Relaxed structures: In3Ga2PSb4

Films of In3Ga2PSb4 with (100) faces were cut to different thicknesses. Each has the bulk's composition, and bare surfaces. Indices refer to the conventional cell of the ordered crystal (Imm2). The in-plane lattice was held at the bulk's, and all atoms relaxed.

The (100) surface of In3Ga2PSb4 (Imm2), 4.4 Å film, relaxed in r2SCAN:
20
Lattice="4.4225 0 0 0 31.3977 0 0 0 15.1937" pbc="T T F"
Sb 0 14.382 5.867
Sb 0 27.122 5.959
Sb 0 1.798 6.089
Sb 0 20.501 6.328
P 0 8.027 6.982
Ga 2.211 2.878 7.118
In 2.211 15.54 7.123
Ga 2.211 21.697 7.175
In 2.211 28.142 7.324
In 0 24.751 7.42
In 2.211 9.053 7.774
In 0 12.443 7.869
Ga 0 5.998 8.019
Ga 0 18.577 8.076
In 0 31.239 8.071
P 2.211 23.726 8.212
Sb 2.211 4.802 8.866
Sb 2.211 17.497 9.105
Sb 2.211 11.423 9.235
Sb 2.211 30.081 9.327

The (100) surface of In3Ga2PSb4 (Imm2), 4.4 Å film, relaxed in PBEsol:
20
Lattice="4.4039 0 0 0 31.2197 0 0 0 15.1937" pbc="T T F"
Sb 0 14.328 5.895
Sb 0 26.897 6.022
Sb 0 1.825 6.072
Sb 0 20.431 6.332
P 0 7.96 6.812
Ga 2.202 2.885 7.127
In 2.202 15.459 7.173
Ga 2.202 21.589 7.242
In 2.202 27.951 7.359
In 2.202 8.969 7.641
In 0 24.579 7.553
In 0 12.341 7.835
Ga 0 5.979 7.952
In 0 31.069 8.021
Ga 0 18.494 8.067
P 2.202 23.57 8.382
Sb 2.202 4.821 8.862
Sb 2.202 17.435 9.121
Sb 2.202 11.287 9.172
Sb 2.202 29.938 9.299

The (100) surface of In3Ga2PSb4 (Imm2), 6.6 Å film, relaxed in r2SCAN:
30
Lattice="4.4225 0 0 0 31.3977 0 0 0 17.3875" pbc="T T F"
Sb 0 14.159 6.106
Sb 0 26.323 6.098
Sb 0 1.748 6.161
Sb 0 20.665 6.291
P 0 7.581 6.532
Ga 2.212 3.018 6.916
In 2.212 8.853 6.918
In 2.212 15.674 6.855
In 2.212 27.832 6.852
Ga 2.212 21.933 7.045
In 0 0.383 8.694
Sb 2.212 4.991 8.694
Ga 0 6.568 8.694
Sb 2.212 11.091 8.694
In 0 12.889 8.694
Sb 2.212 17.835 8.694
Ga 0 19.42 8.694
P 2.212 23.612 8.694
In 0 25.07 8.694
Sb 2.212 29.986 8.694
Ga 2.212 21.933 10.343
Ga 2.212 3.018 10.471
In 2.212 8.853 10.469
In 2.212 15.674 10.533
In 2.212 27.832 10.535
P 0 7.581 10.856
Sb 0 20.665 11.096
Sb 0 1.748 11.227
Sb 0 14.159 11.281
Sb 0 26.323 11.289

The (100) surface of In3Ga2PSb4 (Imm2), 6.6 Å film, relaxed in PBEsol:
30
Lattice="4.4039 0 0 0 31.2197 0 0 0 17.3875" pbc="T T F"
Sb 0 14.067 6.11
Sb 0 26.158 6.103
Sb 0 1.727 6.163
Sb 0 20.541 6.287
P 0 7.531 6.525
In 2.202 8.795 6.94
In 2.202 15.576 6.897
In 2.202 27.653 6.896
Ga 2.202 2.982 6.952
Ga 2.202 21.805 7.062
In 0 0.419 8.694
Sb 2.202 4.976 8.694
Ga 0 6.559 8.694
Sb 2.202 11.036 8.694
In 0 12.849 8.694
Sb 2.202 17.752 8.694
Ga 0 19.356 8.694
P 2.202 23.493 8.694
In 0 24.945 8.694
Sb 2.202 29.825 8.694
Ga 2.202 21.805 10.326
Ga 2.202 2.982 10.435
In 2.202 8.795 10.447
In 2.202 15.576 10.491
In 2.202 27.653 10.491
P 0 7.531 10.863
Sb 0 20.541 11.101
Sb 0 1.727 11.224
Sb 0 14.067 11.277
Sb 0 26.158 11.285

The (100) surface of In3Ga2PSb4 (Imm2), 8.8 Å film, relaxed in r2SCAN:
40
Lattice="4.4225 0 0 0 31.3977 0 0 0 19.5812" pbc="T T F"
Sb 0 14.304 5.704
Sb 0 1.626 6.182
P 0 7.406 6.317
Sb 0 26.264 6.435
Sb 0 20.927 6.47
In 2.212 8.652 6.736
In 2.212 15.672 6.708
Ga 2.212 2.869 6.987
In 2.212 27.726 7.3
Ga 2.212 22.017 7.482
In 0 12.748 8.082
Sb 2.212 11.006 8.262
Ga 0 6.404 8.451
Sb 2.212 17.727 8.615
Ga 0 19.261 8.559
In 0 0.265 8.687
Sb 2.212 4.886 8.676
In 0 25.004 8.988
Sb 2.212 29.935 9.026
P 2.212 23.58 9.218
P 0 7.881 10.363
In 2.212 9.305 10.593
Sb 0 14.236 10.555
In 2.212 15.964 10.894
Sb 0 20.585 10.905
Sb 0 2.028 10.966
Ga 2.212 3.562 11.022
Ga 2.212 22.103 11.13
Sb 0 26.705 11.319
In 2.212 28.447 11.5
Ga 0 6.318 12.099
In 0 12.027 12.281
Ga 0 18.568 12.594
In 0 24.35 12.845
In 0 31.371 12.873
Sb 2.212 5.228 13.112
Sb 2.212 10.565 13.146
P 2.212 23.104 13.264
Sb 2.212 17.325 13.399
Sb 2.212 30.003 13.877

The (100) surface of In3Ga2PSb4 (Imm2), 8.8 Å film, relaxed in PBEsol:
40
Lattice="4.4039 0 0 0 31.2197 0 0 0 19.5812" pbc="T T F"
Sb 0 14.22 5.708
Sb 0 1.606 6.191
P 0 7.357 6.322
Sb 0 20.815 6.463
Sb 0 26.112 6.452
In 2.202 15.568 6.741
In 2.202 8.597 6.772
Ga 2.202 2.839 7.018
In 2.202 27.559 7.342
Ga 2.202 21.887 7.499
In 0 12.687 8.081
Sb 2.202 10.954 8.272
Ga 0 6.371 8.459
Ga 0 19.158 8.548
Sb 2.202 17.629 8.625
In 0 0.271 8.692
Sb 2.202 4.86 8.696
In 0 24.868 8.997
Sb 2.202 29.773 9.045
P 2.202 23.457 9.227
P 0 7.848 10.354
Sb 0 14.163 10.536
In 2.202 9.258 10.584
In 2.202 15.881 10.889
Sb 0 20.47 10.886
Sb 0 2.019 10.957
Ga 2.202 3.548 11.034
Ga 2.202 21.98 11.123
Sb 0 26.564 11.309
In 2.202 28.297 11.5
Ga 0 6.277 12.082
In 0 11.949 12.239
Ga 0 18.449 12.563
In 0 24.207 12.809
In 0 31.178 12.84
Sb 2.202 5.206 13.118
Sb 2.202 10.502 13.13
P 2.202 22.967 13.259
Sb 2.202 17.215 13.39
Sb 2.202 29.83 13.873
